Relaxed structures: Zr4FeN2

In Zr4FeN2, the spins of the Fe atoms were started parallel, alternating in sign from one plane of Fe to the next, or absent. Indices refer to the conventional cell of the ordered crystal (Cmcm). The atoms, the lattice and the sizes of the moments relaxed in each state.

Zr4FeN2 (Cmcm), spins alternating (001) planes, relaxed in PBEsol:
{"group": "Cmcm", "cell": {"a": 3.243, "b": 10.897, "c": 11.554}, "sites": [["Fe", "4c", 0, 0.1097, 0.25], ["N", "8f", 0, 0.3668, 0.0598], ["Zr", "4a", 0, 0, 0], ["Zr", "4c", 0, 0.4358, 0.25], ["Zr", "8f", 0, 0.2702, 0.6111]]}

Zr4FeN2 (Cmcm), no spin, relaxed in PBEsol:
{"group": "Cmcm", "cell": {"a": 3.243, "b": 10.897, "c": 11.554}, "sites": [["Fe", "4c", 0, 0.1097, 0.75], ["N", "8f", 0, 0.3668, 0.5599], ["Zr", "4a", 0, 0, 0], ["Zr", "4c", 0, 0.4358, 0.75], ["Zr", "8f", 0, 0.2702, 0.1111]]}
